Computed properties of Ti3NbAl4 (C2)

This crystal was built from Ti3TaAl4 (C2; itself made from Ti by substitution) by replacing Ta by Nb.

How was it computed?
Structure relaxed by r2SCAN in our DFT code. Also run on that structure: the hybrid HSE06 (our DFT code). Relaxed separately: PBEsol (our DFT code) and the machine-learned potential MACE-MPA-0.

Computing times, on virtual CPUs of a shared AMD EPYC server
Method | k-points | One run
r2SCAN (our DFT code) | 9×9×7 | 2.2 min on 1 CPU
PBEsol (our DFT code) | 9×9×7 | 98 s on 1 CPU
r2SCAN+SOC (VASP) | 9×9×7 | not given
HSE06 (our DFT code) | 7×7×6 | 2 min on 4 CPUs
MACE-MPA-0 | n/a | under 1 s on 1 CPU
One run is the wall time to compute the 8-atom cell from scratch, at fixed geometry with those k-points, plus any analysis of its bands, orbitals and charges, which differs between methods.

HSE06 tends to make a metal's bands too wide and its moments too large, so a GGA is often nearer to measurement. The density of states is a broadened average over interpolated bands, and can be 20% or more from the value at the Fermi level itself. A review of the runs doubts the density of states, as the average over energy may be far from the value at the Fermi level itself, and can even change the other way.

Where are the atoms?
data_Ti3NbAl4
_symmetry_space_group_name_H-M 'C2'
_symmetry_Int_Tables_number 5
_cell_length_a 9.445
_cell_length_b 5.065
_cell_length_c 5.68
_cell_angle_alpha 90
_cell_angle_beta 105.83
_cell_angle_gamma 90
loop_
_atom_site_label
_atom_site_fract_x
_atom_site_fract_y
_atom_site_fract_z
Al1 0.244 0.2877 0.3728
Al2 0.4919 0.477 0.2642
Ti1 0 0.4126 0
Ti2 0.2287 0.7834 0.1106
Nb1 0 0.4913 0.5

What does the calculation predict?
Property | r2SCAN | HSE06 | PBEsol | MACE-MPA-0
Formation energy (eV/atom) | −0.358 | n/a | −0.319 | −0.343
Volume per atom (Å³) | 16.34 | n/a | 16.08 | 16.37
Bulk modulus (GPa) | n/a | n/a | 125 | 130
Density of states at E_F (states/eV per atom) | 0.72 | 0.53 | 0.79 | n/a
Shear modulus (GPa) | n/a | n/a | 71 | 68
Debye temperature from elasticity (K) | n/a | n/a | 523 | 517
Highest phonon at Γ (cm⁻¹) | n/a | n/a | 383 | 314

It has no band gap in r2SCAN, and the states at the Fermi level are mainly Ti d. It has none in HSE06 either.

What is known of its stability?
At 0 K, r2SCAN finds no imaginary vibration in a supercell of 64 atoms.